Relaxed structures: HfTiSi

Films of HfTiSi with (10-10) faces were cut to different thicknesses. Each has the bulk's composition, and bare surfaces. Indices refer to the conventional cell of the ordered crystal (P-62m). The in-plane lattice was held at the bulk's, and all atoms relaxed.

HfTiSi (P-62m), relaxed in PBEsol:
{"group": "P-62m", "cell": {"a": 6.943, "c": 3.614}, "sites": [["Hf", "3f", 0, 0.4053, 0], ["Si", "1a", 0, 0, 0], ["Si", "2d", "1/3", "2/3", 0.5], ["Ti", "3g", 0, 0.7495, 0.5]]}

HfTiSi (P-62m), relaxed in r2SCAN+SOC:
{"group": "P-62m", "cell": {"a": 6.977, "c": 3.647}, "sites": [["Hf", "3f", 0, 0.4057, 0], ["Si", "1a", 0, 0, 0], ["Si", "2d", "1/3", "2/3", 0.5], ["Ti", "3g", 0, 0.7507, 0.5]]}

The (10-10) surface of HfTiSi (P-62m), 6.0 Å film, relaxed in r2SCAN:
9
Lattice="6.9807 0 0 0 3.6481 0 0 0 17.8745" pbc="T T F"
Hf 1.989 0 6.657
Si 0.008 1.824 6.995
Ti 4.375 1.824 7.345
Si 3.557 0 8.937
Hf 6.32 0 8.937
Ti 1.812 1.824 8.937
Ti 4.375 1.824 10.529
Si 0.008 1.824 10.88
Hf 1.989 0 11.217

The (10-10) surface of HfTiSi (P-62m), 6.0 Å film, relaxed in PBEsol:
9
Lattice="6.9435 0 0 0 3.6138 0 0 0 17.8745" pbc="T T F"
Hf 2.002 0 6.671
Si 0.005 1.807 7.003
Ti 4.355 1.807 7.353
Si 3.528 0 8.937
Hf 6.263 0 8.937
Ti 1.787 1.807 8.937
Ti 4.355 1.807 10.521
Si 0.005 1.807 10.871
Hf 2.002 0 11.203

The (10-10) surface of HfTiSi (P-62m), 6.0 Å film, relaxed in r2SCAN+SOC:
9
Lattice="6.9775 0 0 0 3.6469 0 0 0 17.8745" pbc="T T F"
Hf 1.983 0 6.664
Si 0.007 1.823 6.995
Ti 4.373 1.823 7.348
Si 3.56 0 8.937
Hf 6.32 0 8.937
Ti 1.815 1.823 8.937
Ti 4.373 1.823 10.527
Si 0.007 1.823 10.88
Hf 1.983 0 11.211

The (10-10) surface of HfTiSi (P-62m), 12.0 Å film, relaxed in r2SCAN:
18
Lattice="6.9807 0 0 0 3.6481 0 0 0 23.8878" pbc="T T F"
Hf 1.955 0 6.661
Si 6.973 1.824 7.002
Ti 4.369 1.824 7.328
Si 3.537 0 8.871
Hf 6.326 0 8.92
Ti 1.781 1.824 8.947
Ti 4.367 1.824 10.437
Si 0.011 1.824 10.946
Hf 2.094 0 11.377
Hf 5.585 0 12.511
Si 3.502 1.824 12.942
Ti 0.876 1.824 13.45
Ti 5.271 1.824 14.941
Si 0.047 0 15.017
Hf 2.836 0 14.968
Ti 0.878 1.824 16.56
Si 3.482 1.824 16.886
Hf 5.445 0 17.227

The (10-10) surface of HfTiSi (P-62m), 12.0 Å film, relaxed in PBEsol:
18
Lattice="6.9435 0 0 0 3.6138 0 0 0 23.8878" pbc="T T F"
Hf 1.969 0 6.693
Si 6.936 1.807 7.023
Ti 4.35 1.807 7.358
Si 3.515 0 8.9
Hf 6.281 0 8.932
Ti 1.762 1.807 8.958
Ti 4.346 1.807 10.457
Si 0.008 1.807 10.946
Hf 2.08 0 11.381
Hf 5.551 0 12.507
Si 3.48 1.807 12.942
Ti 0.874 1.807 13.431
Ti 5.233 1.807 14.93
Si 0.043 0 14.988
Hf 2.809 0 14.955
Ti 0.879 1.807 16.529
Si 3.464 1.807 16.865
Hf 5.441 0 17.195

The (10-10) surface of HfTiSi (P-62m), 12.0 Å film, relaxed in r2SCAN+SOC:
18
Lattice="6.9775 0 0 0 3.6469 0 0 0 23.8878" pbc="T T F"
Hf 1.95 0 6.665
Si 6.969 1.823 7.004
Ti 4.365 1.823 7.328
Si 3.537 0 8.872
Hf 6.325 0 8.922
Ti 1.781 1.823 8.949
Ti 4.366 1.823 10.438
Si 0.012 1.823 10.947
Hf 2.094 0 11.378
Hf 5.583 0 12.51
Si 3.501 1.823 12.941
Ti 0.877 1.823 13.45
Ti 5.269 1.823 14.939
Si 0.048 0 15.016
Hf 2.836 0 14.966
Ti 0.876 1.823 16.56
Si 3.48 1.823 16.884
Hf 5.439 0 17.223

The (10-10) surface of HfTiSi (P-62m), 18.0 Å film, relaxed in r2SCAN:
27
Lattice="6.9807 0 0 0 3.6481 0 0 0 29.9011" pbc="T T F"
Hf 1.949 0 6.646
Si 6.968 1.824 6.987
Ti 4.364 1.824 7.32
Si 3.536 0 8.859
Hf 6.326 0 8.906
Ti 1.78 1.824 8.928
Ti 4.363 1.824 10.421
Si 0.01 1.824 10.934
Hf 2.092 0 11.358
Hf 5.571 0 12.495
Si 3.496 1.824 12.939
Ti 0.879 1.824 13.44
Si 0.003 0 14.951
Hf 2.836 0 14.951
Ti 5.244 1.824 14.951
Ti 0.879 1.824 16.461
Si 3.496 1.824 16.962
Hf 5.571 0 17.406
Hf 2.092 0 18.543
Si 0.01 1.824 18.967
Ti 4.363 1.824 19.481
Si 3.536 0 21.042
Hf 6.326 0 20.995
Ti 1.78 1.824 20.973
Ti 4.364 1.824 22.581
Si 6.968 1.824 22.914
Hf 1.949 0 23.255

The (10-10) surface of HfTiSi (P-62m), 18.0 Å film, relaxed in PBEsol:
27
Lattice="6.9435 0 0 0 3.6138 0 0 0 29.9011" pbc="T T F"
Hf 1.963 0 6.697
Si 6.931 1.807 7.026
Ti 4.346 1.807 7.368
Si 3.513 0 8.905
Hf 6.281 0 8.936
Ti 1.762 1.807 8.957
Ti 4.344 1.807 10.455
Si 0.008 1.807 10.953
Hf 2.078 0 11.377
Hf 5.541 0 12.509
Si 3.475 1.807 12.951
Ti 0.877 1.807 13.44
Si 0.003 0 14.951
Hf 2.819 0 14.951
Ti 5.206 1.807 14.951
Ti 0.877 1.807 16.461
Si 3.475 1.807 16.95
Hf 5.541 0 17.392
Hf 2.078 0 18.524
Si 0.008 1.807 18.948
Ti 4.344 1.807 19.447
Ti 1.762 1.807 20.944
Si 3.513 0 20.996
Hf 6.281 0 20.965
Ti 4.346 1.807 22.533
Si 6.931 1.807 22.875
Hf 1.963 0 23.204

The (10-10) surface of HfTiSi (P-62m), 18.0 Å film, relaxed in r2SCAN+SOC:
27
Lattice="6.9775 0 0 0 3.6469 0 0 0 29.9011" pbc="T T F"
Hf 1.944 0 6.653
Si 6.965 1.823 6.991
Ti 4.361 1.823 7.323
Si 3.536 0 8.863
Hf 6.325 0 8.91
Ti 1.78 1.823 8.933
Ti 4.362 1.823 10.423
Si 0.01 1.823 10.937
Hf 2.091 0 11.36
Hf 5.568 0 12.496
Si 3.494 1.823 12.94
Ti 0.879 1.823 13.441
Si 0.002 0 14.951
Hf 2.835 0 14.951
Ti 5.24 1.823 14.951
Ti 0.879 1.823 16.46
Si 3.494 1.823 16.961
Hf 5.568 0 17.405
Hf 2.091 0 18.541
Si 0.01 1.823 18.964
Ti 4.362 1.823 19.478
Si 3.536 0 21.038
Hf 6.325 0 20.991
Ti 1.78 1.823 20.968
Ti 4.361 1.823 22.579
Si 6.965 1.823 22.91
Hf 1.944 0 23.248
